Relaxed structures: Y2Fe17

In Y2Fe17, every Y atom was replaced by Sc, La or Lu. Each began in the structure of Y2Fe17, and the atoms and the lattice relaxed within its symmetry.

Y2Fe17 (R-3m), spin-polarized, relaxed in PBEsol:
{"group": "R-3m", "cell": {"a": 8.216, "c": 12.09}, "sites": [["Fe", "6c", 0, 0, 0.0949], ["Fe", "9d", 0, 0.5, 0.5], ["Fe", "18f", 0, 0.2949, 0], ["Fe", "18h", 0.0005, 0.5002, 0.8402], ["Y", "6c", 0, 0, 0.3416]]}

Sc2Fe17 (R-3m), held on the lattice of Y2Fe17, spin-polarized, relaxed in PBEsol:
{"group": "R-3m", "cell": {"a": 8.216, "c": 12.09}, "sites": [["Fe", "6c", 0, 0, 0.0961], ["Fe", "9d", 0, 0.5, 0.5], ["Fe", "18f", 0, 0.3089, 0], ["Fe", "18h", 0.0019, 0.501, 0.1597], ["Sc", "6c", 0, 0, 0.341]]}
